Relaxed structures: GaAs

Biaxial strain was applied to GaAs in the (0001) plane. Positive strain is tensile. The atoms and the rest of the lattice relaxed, so that the only stress is the imposed one.

GaAs (P63mc), -1.5% biaxial strain in the (0001) plane, relaxed in PBEsol (GPAW):
{"group": "P6_3mc", "cell": {"a": 3.95, "c": 6.653}, "sites": [["As", "2b", "1/3", "2/3", 0.6276], ["Ga", "2b", "1/3", "2/3", 0.9984]]}

GaAs (P63mc), -0.75% biaxial strain in the (0001) plane, relaxed in PBEsol (GPAW):
{"group": "P6_3mc", "cell": {"a": 3.98, "c": 6.631}, "sites": [["As", "2b", "1/3", "2/3", 0.6268], ["Ga", "2b", "1/3", "2/3", 0.9992]]}

GaAs (P63mc), +0.75% biaxial strain in the (0001) plane, relaxed in PBEsol (GPAW):
{"group": "P6_3mc", "cell": {"a": 4.04, "c": 6.589}, "sites": [["As", "2b", "1/3", "2/3", 0.6253], ["Ga", "2b", "1/3", "2/3", 0.0007]]}

GaAs (P63mc), +1.5% biaxial strain in the (0001) plane, relaxed in PBEsol (GPAW):
{"group": "P6_3mc", "cell": {"a": 4.07, "c": 6.57}, "sites": [["As", "2b", "1/3", "2/3", 0.6245], ["Ga", "2b", "1/3", "2/3", 0.0015]]}

GaAs (P63mc), +1.5% biaxial strain in the (0001) plane, other dimensions held, relaxed in PBEsol (GPAW):
{"group": "P6_3mc", "cell": {"a": 4.07, "c": 6.609}, "sites": [["As", "2b", "1/3", "2/3", 0.625], ["Ga", "2b", "1/3", "2/3", 0.001]]}
